Computed properties of Re3S4Cl (P-1)

The starting structure is that of Re3Se4Cl (P-1), with Se replaced by S.

How was it computed?
We optimised the atoms and lattice with plane-wave PBE+D3(BJ) in GPAW, keeping the symmetry. We then ran the hybrid HSE06@PBE (GPAW) on the result.

Computing times, on virtual CPUs of a shared server
Method | k-points | One run
PBE+D3(BJ) (GPAW) | 4×4×3 | 4.9 min on 8 CPUs
HSE06@PBE (GPAW) | 2×2×2 | 3.8 min on 4 CPUs
One run is the wall time to compute the 16-atom cell from scratch, at fixed geometry with those k-points, plus any analysis of its bands, orbitals and charges, which differs between methods.

Spin-orbit coupling is left out of the properties listed below, though the crystal holds Re. The formation energy's elemental references include the S8 molecule.

What does the calculation predict?
Band gap (eV): PBE+D3(BJ) gives 1.19, HSE06@PBE gives 1.92
Formation energy (eV/atom): PBE+D3(BJ) gives −0.679
Volume per atom (Å³): PBE+D3(BJ) gives 20.01

In PBE+D3(BJ) the gap is nearly direct; the valence edge is mainly S p and Re d; the conduction edge is mainly Re d.

What is known of its stability?
At 0 K, the machine-learned potential PET-MAD-S 1.6+D3(BJ) finds no imaginary vibration in a supercell of 64 atoms.

Where are the atoms?
The crystal is triclinic (P-1). Its primitive cell in fractional coordinates:
a, b, c = 6.336, 6.388, 8.573 Å; α, β, γ = 77.49°, 70.95°, 86.26°
S 0.8242 0.8219 0.2715
S 0.1758 0.1781 0.7285
S 0.5329 0.5961 0.6852
S 0.719 0.1069 0.6051
S 0.281 0.8931 0.3949
S 0.4671 0.4039 0.3148
S 0.0313 0.3353 0.1981
S 0.9687 0.6647 0.8019
Cl 0.3575 0.7912 0.002
Cl 0.6425 0.2088 0.998
Re 0.8891 0.7644 0.5386
Re 0.8406 0.3708 0.7223
Re 0.1594 0.6292 0.2777
Re 0.7632 0.4595 0.4291
Re 0.1109 0.2356 0.4614
Re 0.2368 0.5405 0.5709